Relaxed structures: NaCuAs

In NaCuAs, one Na atom in 8 was replaced by Ti or Zr. All runs used one cell of 24 atoms, in which the atoms and the lattice relaxed.

NaCuAs (P63/mmc), relaxed in r2SCAN (VASP):
{"group": "P6_3/mmc", "cell": {"a": 3.984, "c": 8.896}, "sites": [["As", "2c", "1/3", "2/3", 0.25], ["Cu", "2d", "1/3", "2/3", 0.75], ["Na", "2a", 0, 0, 0]]}

NaCuAs (P63/mmc), relaxed in PBE (GPAW):
{"group": "P6_3/mmc", "cell": {"a": 4.042, "c": 9.067}, "sites": [["As", "2c", "1/3", "2/3", 0.25], ["Cu", "2d", "1/3", "2/3", 0.75], ["Na", "2a", 0, 0, 0]]}

Ti substituting for Na in NaCuAs (P63/mmc), 1 in 8, relaxed in r2SCAN (VASP):
{"group": "P-3m1", "cell": {"a": 8.041, "c": 8.132}, "sites": [["As", "2d", "1/3", "2/3", 0.2337], ["As", "6i", 0.1615, 0.3229, 0.7169], ["Cu", "2d", "1/3", "2/3", 0.7186], ["Cu", "6i", 0.1676, 0.3351, 0.2657], ["Na", "1a", 0, 0, 0], ["Na", "3e", 0, 0.5, 0], ["Na", "3f", 0, 0.5, 0.5], ["Ti", "1b", 0, 0, 0.5]]}

Ti substituting for Na in NaCuAs (P63/mmc), 1 in 8, relaxed in PBE (GPAW):
{"group": "P-3m1", "cell": {"a": 8.165, "c": 8.191}, "sites": [["As", "2d", "1/3", "2/3", 0.2328], ["As", "6i", 0.1613, 0.3225, 0.7143], ["Cu", "2d", "1/3", "2/3", 0.7202], ["Cu", "6i", 0.1677, 0.3354, 0.2687], ["Na", "1a", 0, 0, 0], ["Na", "3e", 0, 0.5, 0], ["Na", "3f", 0, 0.5, 0.5], ["Ti", "1b", 0, 0, 0.5]]}

Zr substituting for Na in NaCuAs (P63/mmc), 1 in 8, relaxed in r2SCAN (VASP):
{"group": "P-3m1", "cell": {"a": 8.047, "c": 8.264}, "sites": [["As", "2d", "1/3", "2/3", 0.2316], ["As", "6i", 0.1631, 0.3262, 0.7218], ["Cu", "2d", "1/3", "2/3", 0.7263], ["Cu", "6i", 0.1678, 0.3356, 0.2613], ["Na", "1a", 0, 0, 0], ["Na", "3e", 0, 0.5, 0], ["Na", "3f", 0, 0.5, 0.5], ["Zr", "1b", 0, 0, 0.5]]}

Zr substituting for Na in NaCuAs (P63/mmc), 1 in 8, relaxed in PBE (GPAW):
{"group": "P-3m1", "cell": {"a": 8.164, "c": 8.333}, "sites": [["As", "2d", "1/3", "2/3", 0.23], ["As", "6i", 0.1628, 0.3255, 0.7187], ["Cu", "2d", "1/3", "2/3", 0.7268], ["Cu", "6i", 0.1679, 0.3358, 0.2632], ["Na", "1a", 0, 0, 0], ["Na", "3e", 0, 0.5, 0], ["Na", "3f", 0, 0.5, 0.5], ["Zr", "1b", 0, 0, 0.5]]}
